Computed properties of AlIn3Si2S2 (C2)

AlIn3Si2S2 was built from Al2SiS (I-42d) by replacing 75% of the Al by In in an ordered pattern.

How was it computed?
The geometry is from r2SCAN (our DFT code, 500 eV cutoff) under symmetry constraints. Single-point runs followed with G0W0@PBE (VASP). Values from PBEsol (our DFT code) follow a separate relaxation.

Computing times, on virtual CPUs of a shared AMD EPYC server
Method | k-points | One run
r2SCAN (our DFT code) | 6×6×6 | 2.6 min on 1 CPU
PBEsol (our DFT code) | 6×6×6 | 64 s on 1 CPU
mBEEF (VASP) | 6×6×6 | not given
HSE06 (our DFT code) | 3×3×3 | 57 s on 1 CPU
DSH (our DFT code) | 3×3×3 | 75 s on 1 CPU
G0W0@PBE (VASP) | 4×4×4 | not given
QSGW (VASP) | 2×2×2 | not given
One run is the wall time to compute the 8-atom cell from scratch, at fixed geometry with those k-points, plus any analysis of its bands, orbitals and charges, which differs between methods. One run of DSH (our DFT code) leaves out the run for its permittivity.

The G0W0@PBE gap is rough, as its basis and k-mesh aren't fully converged. The formation energy's elemental references include the S8 molecule.

Where are the atoms?
The crystal is monoclinic (C2). Its primitive cell in POSCAR format:
AlIn3Si2S2
1.0
-2.8623 2.963 5.9793
2.9255 -2.963 6.0106
2.8623 2.963 -5.9793
Al In Si S
1 3 2 2
Direct
0.616 0.625 0.491
0.3842 0.8946 0.0272
0.1077 0.125 0.4827
0.8826 0.3554 0.9896
0.745 0.2792 0.5112
0.982 0.9708 0.9658
0.2748 0.7455 0.5033
0.5078 0.5045 0.0293

What does the calculation predict?
Method | Band gap (eV) | Formation energy (eV/atom) | Volume per atom (Å³) | Mean static permittivity
r2SCAN | 1.32 | −0.333 | 25.70 | 14.1
G0W0@PBE | 1.47 | n/a | n/a | n/a
PBEsol | 0.85 | −0.203 | 25.34 | n/a

In r2SCAN the gap is direct; the valence edge is mainly Si p and S p. QSGW tends to overestimate gaps. The self-consistent QSGW in the program VASP gives a band gap of 1.83 eV.

What is known of its stability?
At 0 K, r2SCAN finds no imaginary vibration at the zone centre. Its r2SCAN energy of mixing from Al2SiS and In2SiS in the I-42d structure is −9 meV/atom.